Computed properties of MnPtCo4 (Cmmm)

This crystal was derived from MnPtNi4 (Cmmm) by replacing Ni by Co.

Method
We optimised the atoms and lattice with plane-wave r2SCAN in our DFT code, keeping the symmetry. For comparison we relaxed it with the hybrid HSE06 (our DFT code) and PBEsol (our DFT code).

Computing times, on virtual CPUs of a shared AMD EPYC server
Method | k-points | One run
r2SCAN (our DFT code) | 11×11×10 | 1.8 min on 2 CPUs
r2SCAN (VASP) | 11×11×10 | not given
PBEsol (our DFT code) | 11×11×10 | 1.9 min on 1 CPU
r2SCAN (our DFT code, second run) | 11×11×10 | 62 s on 2 CPUs
mBEEF (VASP) | 11×11×10 | not given
HSE06 (our DFT code) | 9×9×8 | 55 s on 16 CPUs
PBEsol+DMFT (w2dynamics) | 10×10×10 | not given
One run is the wall time to compute the 6-atom cell from scratch, at fixed geometry with those k-points, plus any analysis of its bands, orbitals and charges, which differs between methods. DMFT's k-points and times are for primitive cells, which can have fewer atoms, and one run covers its bands and all the iterations of its loop.

r2SCAN tends to overstate a metal's moments. The formation energy's elemental references include antiferromagnetic fcc Mn. HSE06 tends to make a metal's bands too wide and its moments too large, so a GGA is often nearer to measurement. The density of states is a broadened average over interpolated bands, and can be 20% or more from the value at the Fermi level itself. Bulk MnPtCo4 was computed with parallel spins. At its relaxed geometry under PBEsol, the lower of two antiparallel starts ends within 15 meV per magnetic atom, so the true order is left open.

Structure
The crystal is orthorhombic (Cmmm). Its primitive cell in JSON:
{"lattice_angstrom": [[1.8267, -5.4677, 0.0], [1.8267, 5.4677, 0.0], [0.0, 0.0, 3.6429]], "species": ["Mn", "Co", "Co", "Co", "Co", "Pt"], "fractional": [[0.0, 0.0, 0.0], [0.6779, 0.3221, 0.0], [0.3221, 0.6779, 0.0], [0.8233, 0.1767, 0.5], [0.1767, 0.8233, 0.5], [0.5, 0.5, 0.5]]}

Stability
At 0 K, PBEsol finds no imaginary vibration at the zone centre.

Properties
Property | r2SCAN | HSE06 | PBEsol
Formation energy (eV/atom) | −0.159 | −0.326 | −0.033
Spin moment per atom (μB) | 1.89 | 2.09 | 1.65
Volume per atom (Å³) | 12.13 | 13.12 | 11.60
Density of states at E_F (states/eV per atom) | 0.68 | 0.26 | 0.91

It has no band gap in r2SCAN, and the states at the Fermi level are mainly Co d. It has none in HSE06 either. The hybrid HISS in our DFT code has no result, as it relaxes the crystal to another structure. Dynamical mean-field theory (PBEsol+DMFT in w2dynamics; U = 7.3 eV and J = 0.88 eV on Co d; U = 6 eV and J = 0.76 eV on Mn d) describes the paramagnet at 600 K. Such results depend on U and J. The paramagnet is a metal whose carriers scatter off the localised d electrons of Mn, so no mass enhancement is given. It has unscreened d moments of up to 3.6 μB.